Computed properties of Mn2FeB2 (P4/mbm)

The starting structure is a calculated one from the Alexandria database (agm002958841).

Method
Structure relaxed by PBEsol in the program VASP. Also run on that structure: r2SCAN (GPAW) and TM (VASP). Relaxed separately: the machine-learned potential SevenNet-l3i5.

Computing times, on virtual CPUs of a shared Intel Xeon server
Method | k-points | One run
PBEsol (VASP) | 6×6×11 | not given
r2SCAN (GPAW) | 6×6×11 | 3.9 min on 8 CPUs
TM (VASP) | 6×6×11 | not given
SevenNet-l3i5 | n/a | under 1 s on 1 CPU
PBEsol+DMFT (w2dynamics) | 12×6×6 | not given
One run is the wall time to compute the 10-atom cell from scratch, at fixed geometry with those k-points, plus any analysis of its bands, orbitals and charges, which differs between methods. DMFT's k-points and times are for primitive cells, which can have fewer atoms, and one run covers its bands and all the iterations of its loop.

The formation energy's elemental references include antiferromagnetic fcc Mn. TM is Tao and Mo's meta-GGA, which comes from an expansion of the density matrix. The density of states is a broadened average over interpolated bands, and can be 20% or more from the value at the Fermi level itself. Bulk Mn2FeB2 was computed with parallel spins. At its relaxed geometry under PBEsol, the lower of two antiparallel starts ends about 35 meV per magnetic atom higher, and no other order was tried.

Structure
The crystal is tetragonal (P4/mbm). Its primitive cell in extended XYZ format, in Å:
10
Lattice="5.3681 0 0 0 5.3681 0 0 0 2.9314" pbc="T T T"
B 2.04 4.724 1.466
B 3.328 0.644 1.466
B 0.644 2.04 1.466
B 4.724 3.328 1.466
Mn 0.92 3.604 0
Mn 4.448 1.764 0
Mn 1.764 0.92 0
Mn 3.604 4.448 0
Fe 0 0 1.466
Fe 2.684 2.684 1.466

Properties
Property | Method and value
Formation energy (eV/atom) | PBEsol gives −0.447, SevenNet-l3i5 gives −0.390
Spin moment per atom (μB) | PBEsol gives 0.89, r2SCAN gives 1.21, TM gives 1.00
Volume per atom (Å³) | PBEsol gives 8.45, SevenNet-l3i5 gives 8.66
Bulk modulus (GPa) | SevenNet-l3i5 gives 236
Density of states within 0.4 eV of E_F (states/eV per atom) | PBEsol gives 0.83, r2SCAN gives 0.49, TM gives 0.67

It has no band gap in PBEsol, and the states at the Fermi level are mainly Mn d and Fe d. Dynamical mean-field theory (PBEsol+DMFT in w2dynamics; U = 6.6 eV and J = 0.82 eV on Fe d; U = 6 eV and J = 0.76 eV on Mn d) describes the paramagnet at 600 K. Such results depend on U and J. The paramagnet is a metal whose quasiparticles are damped, so its mass enhancement is rough. It has a mass enhancement of 2.6 and unscreened d moments of up to 1.0 μB.

Stability
At 0 K, SevenNet-l3i5 finds no imaginary vibration in a supercell of 80 atoms.